Relaxed structures: CdHg7S4Se4

One point defect at a time was put into CdHg7S4Se4: S-on-Se antisite (site 1 of 4); Hg vacancy (site 3 of 7). The perfect cell has 32 atoms. Its lattice was held, and the atoms relaxed.

A neutral S-on-Se antisite (site 1 of 4) in CdHg7S4Se4 (Pm), 32-atom cell, relaxed in r2SCAN:
32
Lattice="0 -8.5502 0 -7.4132 -4.2751 -0.0109 2.4681 -4.2751 -13.964" pbc="T T T"
Se -2.467 -12.825 -12.224
S 1.229 -10.694 -12.224
S -2.476 -8.55 -12.214
S 1.229 -6.406 -12.224
Hg -5.007 -12.825 -11.413
Hg -4.944 -8.55 -11.424
Hg -1.211 -10.633 -11.344
Hg -1.211 -6.467 -11.344
S -1.243 -10.677 -8.756
Se -4.935 -8.55 -8.754
S -1.243 -6.423 -8.756
Se -4.942 -12.825 -8.741
Hg -0.059 -8.55 -7.89
Hg -0.067 -4.275 -7.931
Hg -3.649 -10.689 -7.806
Hg -3.649 -6.411 -7.806
S -3.696 -10.689 -5.224
Se -0.015 -8.55 -5.228
S -3.696 -6.411 -5.224
Se -0.014 -4.275 -5.246
Cd -2.543 -8.55 -4.418
Cd -2.538 -4.275 -4.409
Hg -6.124 -10.686 -4.317
Hg -6.124 -6.415 -4.317
Se -2.468 -8.55 -1.77
Se -2.482 -4.275 -1.753
S -6.164 -10.704 -1.733
S -6.164 -6.397 -1.733
Hg -4.997 -8.55 -0.924
Hg -1.173 -6.41 -0.839
Hg -4.984 -4.275 -0.82
Hg -1.173 -2.14 -0.839

A neutral S-on-Se antisite (site 1 of 4) in CdHg7S4Se4 (Pm), 32-atom cell, relaxed in PBEsol:
32
Lattice="0 -8.4741 0 -7.3506 -4.237 -0.0127 2.4436 -4.237 -13.8489" pbc="T T T"
Se -2.449 -12.711 -12.124
S 1.215 -10.599 -12.123
S -2.458 -8.474 -12.116
S 1.215 -6.349 -12.123
Hg -4.969 -12.711 -11.32
Hg -1.203 -10.536 -11.251
Hg -4.904 -8.474 -11.334
Hg -1.203 -6.412 -11.251
Se -4.904 -12.711 -8.67
S -1.236 -10.583 -8.686
Se -4.898 -8.474 -8.685
S -1.236 -6.365 -8.686
Hg -0.071 -4.237 -7.864
Hg -0.065 -8.474 -7.828
Hg -3.618 -10.593 -7.742
Hg -3.618 -6.355 -7.742
S -3.668 -10.594 -5.184
Se -0.016 -8.474 -5.186
S -3.668 -6.354 -5.184
Se -0.013 -4.237 -5.202
Cd -2.522 -8.474 -4.382
Cd -2.517 -4.237 -4.374
Hg -6.07 -10.592 -4.28
Hg -6.07 -6.356 -4.28
Se -2.447 -8.474 -1.755
S -6.113 -10.608 -1.72
S -6.113 -6.34 -1.72
Se -2.462 -4.237 -1.739
Hg -4.956 -8.474 -0.918
Hg -1.161 -6.353 -0.83
Hg -4.946 -4.237 -0.817
Hg -1.161 -2.121 -0.83

A neutral Hg vacancy (site 3 of 7) in CdHg7S4Se4 (Pm), 32-atom cell, relaxed in r2SCAN:
31
Lattice="0 -8.5502 0 -7.4132 -4.2751 -0.0109 2.4681 -4.2751 -13.964" pbc="T T T"
Se -2.507 -12.799 -12.254
S 1.164 -10.688 -12.334
Se -2.507 -8.576 -12.254
S 1.207 -6.413 -12.264
Hg -5.09 -12.899 -11.516
Hg -5.09 -8.476 -11.516
Hg -1.213 -6.413 -11.384
Hg -1.122 -10.688 -11.295
Se -4.936 -12.818 -8.778
Se -4.936 -8.557 -8.778
S -1.256 -6.413 -8.751
S -1.254 -10.688 -8.707
Hg -0.047 -8.535 -7.889
Hg -0.047 -4.29 -7.889
Hg -3.676 -6.413 -7.773
Hg -3.678 -10.688 -7.739
S -3.677 -10.688 -5.171
Se 0.001 -8.546 -5.22
S -3.693 -6.413 -5.202
Se 0.001 -4.279 -5.22
Cd -2.526 -8.543 -4.291
Cd -2.526 -4.282 -4.291
Hg -6.114 -10.688 -4.194
Hg -6.121 -6.413 -4.218
S -6.236 -10.688 -1.692
Se -2.343 -8.341 -1.666
S -6.163 -6.413 -1.684
Se -2.343 -4.484 -1.666
Hg -4.871 -8.661 -1.066
Hg -4.871 -4.164 -1.066
Hg -1.356 -2.138 -1.038

A neutral Hg vacancy (site 3 of 7) in CdHg7S4Se4 (Pm), 32-atom cell, relaxed in PBEsol:
31
Lattice="0 -8.4741 0 -7.3506 -4.237 -0.0127 2.4436 -4.237 -13.8489" pbc="T T T"
S 1.15 -10.593 -12.256
Se -2.494 -12.687 -12.16
Se -2.494 -8.499 -12.16
S 1.195 -6.356 -12.165
Hg -5.055 -12.788 -11.408
Hg -5.055 -8.398 -11.408
Hg -1.204 -6.356 -11.29
Hg -1.118 -10.593 -11.217
Se -4.9 -12.705 -8.706
Se -4.9 -8.48 -8.706
S -1.246 -6.356 -8.685
S -1.243 -10.593 -8.649
Hg -0.057 -8.462 -7.823
Hg -0.057 -4.25 -7.823
Hg -3.638 -10.593 -7.687
Hg -3.637 -6.356 -7.711
Se -0.002 -8.467 -5.176
S -3.661 -6.356 -5.16
Se -0.002 -4.244 -5.176
S -3.642 -10.593 -5.137
Hg -6.046 -10.593 -4.174
Cd -2.508 -8.468 -4.244
Hg -6.065 -6.356 -4.202
Cd -2.508 -4.243 -4.244
S -6.181 -10.593 -1.689
S -6.116 -6.356 -1.679
Se -2.321 -8.256 -1.641
Se -2.321 -4.456 -1.641
Hg -4.841 -8.573 -1.05
Hg -4.841 -4.138 -1.05
Hg -1.331 -2.119 -1.005
